Crystal record: Na10EuSn12 (I-43m)

The starting structure is Materials Project mp-638558.

Method
VASP relaxed the atoms and the lattice in PBE+U, with PBE PAW potentials (Na_pv, Sn_d, Eu), a 520 eV cutoff, Gaussian smearing of 0.1 eV, U = 6 eV on Eu f and 3×3×3 k-points along the computed cell's own vectors. The spins are collinear and spin–orbit coupling is left out, so no moment has an orbital part. An atom's moment is the part within a sphere round it, so the atoms' moments needn't add up to the cell's.

Computing times, on virtual CPUs of a shared server
Method | k-points | Work | Runs | Total CPU time
PBE+U (VASP) | 3×3×3 | 1 cell of 23 atoms, relaxed | 2 | 56 min
A total includes any relaxation, mostly from another method's geometry, and further runs for band edges, spin states, other properties or references, whose cells and meshes can differ.

The PBE+U formation energy is against the pure elements, each relaxed by the same method, and has no fitted corrections. In a test on known compounds, such values lay typically 0.05 eV per atom from measured enthalpies, and over 0.18 in one case of ten. It doesn't show whether the crystal is stable against other compounds.

Results
Net spin moment of the 23-atom cell: PBE+U gives 7.00 μB
Formation energy: PBE+U gives −0.278 eV/atom
Volume: PBE+U gives 31.61 Å³ per atom

In PBE+U the state given has parallel spins, and a gap at the computed k-points. Its spins started with sizes of 7 μB on Eu. The crystal was relaxed from a start with parallel spins. No other order was tried, so the true one is left open. The relaxation kept the symmetry of the atoms and their starting spins. Any distortions of under 0.02 Å were then averaged out.

Structure
The crystal is cubic (I-43m). Its 23-atom cell in JSON:
{"lattice_angstrom": [[-5.6648, 5.6648, 5.6648], [5.6648, -5.6648, 5.6648], [5.6648, 5.6648, -5.6648]], "species": ["Na", "Na", "Na", "Na", "Na", "Na", "Na", "Na", "Na", "Na", "Sn", "Sn", "Sn", "Sn", "Sn", "Sn", "Sn", "Sn", "Sn", "Sn", "Sn", "Sn", "Eu"], "fractional": [[0.3857, 0.3857, 0.3857], [0.5, 0.25, 0.75], [0.75, 0.25, 0.5], [0.75, 0.5, 0.25], [0.0, 0.6143, 0.0], [0.25, 0.5, 0.75], [0.0, 0.0, 0.6143], [0.5, 0.75, 0.25], [0.25, 0.75, 0.5], [0.6143, 0.0, 0.0], [0.1837, 0.8117, 0.8117], [0.628, 0.628, 0.8163], [0.1883, 0.372, 0.0], [0.372, 0.0, 0.1883], [0.8117, 0.8117, 0.1837], [0.372, 0.1883, 0.0], [0.8163, 0.628, 0.628], [0.1883, 0.0, 0.372], [0.628, 0.8163, 0.628], [0.0, 0.372, 0.1883], [0.8117, 0.1837, 0.8117], [0.0, 0.1883, 0.372], [0.0, 0.0, 0.0]]}

Spin moments in μB, in the same order of atoms:
PBE+U: 0.00 0.00 0.00 0.00 0.00 0.00 0.00 0.00 0.00 0.00 0.00 0.00 0.00 0.00 0.00 0.00 0.00 0.00 0.00 0.00 0.00 0.00 6.73

Experiment
The measured lattice constant a is 11.2189 Å (Todorov and Sevov, 2006), while PBE+U gives 11.330 Å.